Relaxed structures: In2AlAs3

Films of In2AlAs3 with (010) faces were cut to different thicknesses. Each has the bulk's composition, and bare surfaces. Indices refer to the conventional cell of the ordered crystal (Imm2). On the cubic axes of the simpler crystal in which Al and In aren't told apart, (010) is of the type {110}. The in-plane lattice was held at the bulk's, and all atoms relaxed.

The (010) surface of In2AlAs3 (Imm2), 6.3 Å film, relaxed in PBEsol (GPAW):
6
Lattice="4.2043 0.0001 0 -0.0001 5.9338 0 0 0 17.1411" pbc="T T F"
As 0 0.125 6.304
In 2.102 4.654 6.892
Al 0 1.189 8.571
As 2.102 2.605 8.571
In 2.102 4.654 10.249
As 0 0.125 10.837

The (010) surface of In2AlAs3 (Imm2), 12.6 Å film, relaxed in PBEsol (GPAW):
12
Lattice="4.2043 0.0001 0 -0.0001 5.9338 0 0 0 23.4507" pbc="T T F"
As 0 0.169 6.302
In 2.102 4.783 7.05
Al 0 1.362 8.455
As 2.102 2.706 8.617
As 0 5.919 10.523
In 2.102 4.346 10.712
In 0 1.379 12.739
As 2.102 2.952 12.928
As 0 5.673 14.833
Al 2.102 4.329 14.995
In 0 1.816 16.4
As 2.102 3.136 17.149

The (010) surface of In2AlAs3 (Imm2), 18.9 Å film, relaxed in PBEsol (GPAW):
18
Lattice="4.2043 0.0001 0 -0.0001 5.9338 0 0 0 29.7603" pbc="T T F"
As 0 0.205 6.311
In 2.102 4.812 7.043
Al 0 1.387 8.472
As 2.102 2.734 8.606
As 0 0.026 10.551
In 2.102 4.386 10.685
In 0 1.409 12.788
As 2.102 2.969 12.886
Al 2.102 4.397 14.88
As 0 5.733 14.88
As 2.102 2.969 16.875
In 0 1.409 16.972
In 2.102 4.386 19.075
As 0 0.026 19.209
As 2.102 2.734 21.154
Al 0 1.387 21.289
In 2.102 4.812 22.718
As 0 0.205 23.449
